Relaxed structures: TiSnPtS6

One point defect at a time was put into TiSnPtS6: S vacancy (next to 2 Pt and 1 Ti); Ti interstitial; Pt interstitial. The perfect cell has 27 atoms. Its lattice was held, and the atoms relaxed.

A neutral S vacancy (next to 2 Pt and 1 Ti) in TiSnPtS6 (Cm), 27-atom cell, relaxed in r2SCAN+rVV10:
26
Lattice="2.3836 0 -7.8189 -6.6388 5.3107 -0.1321 6.6388 5.3107 0.1321" pbc="T T T"
Sn -4.262 5.311 -7.869
S -2.021 5.311 -6.713
S 4.647 3.579 -6.582
S 4.647 7.042 -6.582
S 1.627 1.794 -6.151
S 1.507 5.311 -6.158
S 1.627 8.828 -6.151
Ti 3.566 5.311 -5.219
Ti -2.676 3.521 -5.078
Ti -2.676 7.101 -5.078
S -0.568 3.485 -4.147
S -0.568 7.136 -4.147
S -3.625 5.311 -3.779
S 3.026 3.581 -3.637
S 3.026 7.04 -3.637
Pt -1.433 5.311 -2.752
Pt 5.141 3.594 -2.573
Pt 5.141 7.028 -2.573
S 0.642 1.703 -1.714
S 0.679 5.311 -1.653
S 0.642 8.918 -1.714
S -2.189 3.602 -1.303
S -2.189 7.019 -1.303
S 4.434 5.311 -1.2
Sn 0.048 3.474 0
Sn 0.048 7.148 0

A neutral S vacancy (next to 2 Pt and 1 Ti) in TiSnPtS6 (Cm), 27-atom cell, relaxed in rVV10:
26
Lattice="2.2391 0 -7.8521 -6.5872 5.4022 -0.2396 6.5872 5.4022 0.2396" pbc="T T T"
Sn -4.351 5.402 -7.998
S -2.066 5.402 -6.822
S 4.546 3.638 -6.591
S 4.546 7.166 -6.591
S 1.496 1.822 -6.131
S 1.368 5.402 -6.14
S 1.496 8.983 -6.131
Ti -2.716 3.576 -5.16
Ti 3.447 5.402 -5.235
Ti -2.716 7.229 -5.16
S -0.591 3.544 -4.226
S -0.591 7.261 -4.226
S -3.693 5.402 -3.882
S 2.926 3.651 -3.625
S 2.926 7.153 -3.625
Pt -1.484 5.402 -2.795
Pt 5.057 3.658 -2.513
Pt 5.057 7.146 -2.513
S 0.64 1.731 -1.751
S 0.64 9.074 -1.751
S 0.666 5.402 -1.686
S -2.252 3.667 -1.32
S -2.252 7.138 -1.32
S 4.336 5.402 -1.119
Sn 0.048 3.524 -0.001
Sn 0.048 7.281 -0.001

A neutral Ti interstitial in TiSnPtS6 (Cm), 27-atom cell, relaxed in r2SCAN+rVV10:
28
Lattice="2.3836 0 -7.8189 -6.6388 5.3107 -0.1321 6.6388 5.3107 0.1321" pbc="T T T"
S -1.99 5.311 -6.754
S 4.593 3.566 -6.538
Ti 6.458 5.311 -6.542
S 4.593 7.055 -6.538
S 1.569 1.732 -6.169
S 1.633 5.311 -6.162
S 1.569 8.889 -6.169
Ti -2.582 3.593 -5.062
Ti -2.582 7.028 -5.062
Ti 3.745 5.311 -4.775
S -0.479 3.65 -4.321
S -0.479 6.972 -4.321
S 5.954 5.311 -3.969
S -3.617 5.311 -3.777
S 2.973 3.464 -3.587
S 2.973 7.157 -3.587
Pt -1.465 1.852 -2.808
Pt -1.417 5.311 -2.813
Pt -1.465 8.77 -2.808
S 0.639 1.794 -1.717
S 0.702 5.311 -1.701
S 0.639 8.827 -1.717
S -2.205 3.586 -1.366
S -2.205 7.035 -1.366
S 4.191 5.311 -0.889
Sn -6.465 5.311 -0.212
Sn -0.051 3.56 -0.013
Sn -0.051 7.061 -0.013

A neutral Ti interstitial in TiSnPtS6 (Cm), 27-atom cell, relaxed in rVV10:
28
Lattice="2.2391 0 -7.8521 -6.5872 5.4022 -0.2396 6.5872 5.4022 0.2396" pbc="T T T"
S -1.984 5.402 -6.836
S 4.49 3.62 -6.528
Ti 6.359 5.402 -6.534
S 4.49 7.184 -6.528
S 1.437 1.765 -6.152
S 1.437 9.039 -6.152
S 1.494 5.402 -6.132
Ti -2.647 3.655 -5.157
Ti -2.647 7.149 -5.157
Ti 3.641 5.402 -4.77
S -0.527 3.684 -4.364
S -0.527 7.121 -4.364
S -3.705 5.402 -3.881
S 5.876 5.402 -3.93
S 2.861 3.528 -3.572
S 2.861 7.276 -3.572
Pt -1.481 5.402 -2.858
Pt 5.076 3.544 -2.595
Pt 5.076 7.26 -2.595
S 0.648 1.838 -1.773
S 0.648 8.967 -1.773
S 0.677 5.402 -1.731
S -2.277 3.646 -1.382
S -2.277 7.158 -1.382
S 4.054 5.402 -0.885
Sn -6.306 5.402 -0.341
Sn -0.067 3.618 -0.004
Sn -0.067 7.186 -0.004

A neutral Pt interstitial in TiSnPtS6 (Cm), 27-atom cell, relaxed in r2SCAN+rVV10:
28
Lattice="2.3836 0 -7.8189 -6.6388 5.3107 -0.1321 6.6388 5.3107 0.1321" pbc="T T T"
Sn 2.308 3.569 -7.79
Sn 2.308 7.052 -7.79
S -1.933 5.311 -6.715
S 4.593 3.528 -6.624
S 4.593 7.093 -6.624
Pt 6.288 5.311 -6.384
S 1.614 1.675 -6.253
S 1.614 8.947 -6.253
S 1.611 5.311 -6.119
Ti -2.687 3.572 -5.082
Ti -2.687 7.049 -5.082
Ti 3.862 5.311 -4.885
S -0.568 3.562 -4.21
S -0.568 7.06 -4.21
S 6.035 5.311 -3.969
S -3.658 5.311 -3.771
S 2.979 3.512 -3.622
S 2.979 7.109 -3.622
Pt -1.458 5.311 -2.777
Pt 5.169 3.481 -2.617
Pt 5.169 7.141 -2.617
S 0.687 1.86 -1.738
S 0.658 5.311 -1.673
S 0.687 8.761 -1.738
S -2.245 3.599 -1.312
S -2.245 7.022 -1.312
S 4.502 5.311 -1.092
Sn -6.389 5.311 -0.248

A neutral Pt interstitial in TiSnPtS6 (Cm), 27-atom cell, relaxed in rVV10:
28
Lattice="2.2391 0 -7.8521 -6.5872 5.4022 -0.2396 6.5872 5.4022 0.2396" pbc="T T T"
Sn 2.137 3.635 -7.824
Sn 2.137 7.17 -7.824
S -1.948 5.402 -6.81
S 4.459 3.571 -6.623
S 4.459 7.234 -6.623
S 1.516 1.697 -6.253
Pt 6.146 5.402 -6.344
S 1.516 9.107 -6.253
S 1.47 5.402 -6.088
Ti -2.72 3.644 -5.162
Ti -2.72 7.16 -5.162
Ti 3.718 5.402 -4.847
S -0.585 3.623 -4.302
S -0.585 7.181 -4.302
S -3.729 5.402 -3.865
S 5.926 5.402 -3.901
S 2.858 3.565 -3.598
S 2.858 7.24 -3.598
Pt -1.503 5.402 -2.833
Pt 5.07 3.528 -2.554
Pt 5.07 7.276 -2.554
S 0.684 1.912 -1.788
S 0.684 8.893 -1.788
S 0.643 5.402 -1.704
S -2.314 3.66 -1.336
S -2.314 7.144 -1.336
S 4.422 5.402 -0.998
Sn -6.261 5.402 -0.388
